HfZrN2O (Cm)

HfZrN2O was derived from Hf2N2O (Cm) by replacing 50% of the Hf by Zr in an ordered pattern.

PBEsol: plane-wave DFT (VASP), gave the structure
HSE06@PBE: hybrid DFT (GPAW), at the PBEsol geometry
MACE-MPA-0+D3(BJ): machine-learned potential, relaxed for itself

Computing times, on virtual CPUs of a shared server
Method | k-points | One run
PBEsol (VASP) | 8×8×3 | not given
r2SCAN (VASP) | 8×8×3 | not given
HSE06@PBE (GPAW) | 4×4×2 | 14 min on 6 CPUs
MACE-MPA-0+D3(BJ) | n/a | under 1 s on 1 CPU
One run is the wall time to compute the 15-atom cell from scratch, at fixed geometry with those k-points, plus any analysis of its bands, orbitals and charges, which differs between methods.

The HSE06@PBE k-mesh misses a band edge, which was reached by a step of 0.15 eV along the PBEsol bands.

Band gap (eV): PBEsol gives 1.79, HSE06@PBE gives 3.08
Formation energy (eV/atom): PBEsol gives −2.262, MACE-MPA-0+D3(BJ) gives −2.269
Volume per atom (Å³): PBEsol gives 11.81, MACE-MPA-0+D3(BJ) gives 11.97
Bulk modulus (GPa): MACE-MPA-0+D3(BJ) gives 204

In PBEsol the gap is indirect; the valence edge is mainly N p; the conduction edge is mainly Zr d and Hf d.

At 0 K, MACE-MPA-0+D3(BJ) finds a vibration that is very soft or unstable.

The crystal is monoclinic (Cm). Its primitive cell in fractional coordinates:
a, b, c = 3.266, 6.938, 8.167 Å; α, β, γ = 99.75°, 90°, 103.61°
N 0.4667 0.9335 0.3547
N 0.8296 0.6593 0.0315
N 0.8779 0.7558 0.7107
N 0.2049 0.4098 0.6203
N 0.1253 0.2506 0.2747
N 0.173 0.3459 0.9613
O 0.7856 0.5713 0.3788
O 0.536 0.0719 0.6635
O 0.5033 0.0066 0.9868
Zr 0.9677 0.9354 0.2014
Zr 0.362 0.724 0.5269
Zr 0.6922 0.3843 0.1299
Hf 0.3047 0.6095 0.8662
Hf 0.636 0.272 0.4801
Hf 0.0351 0.0702 0.8132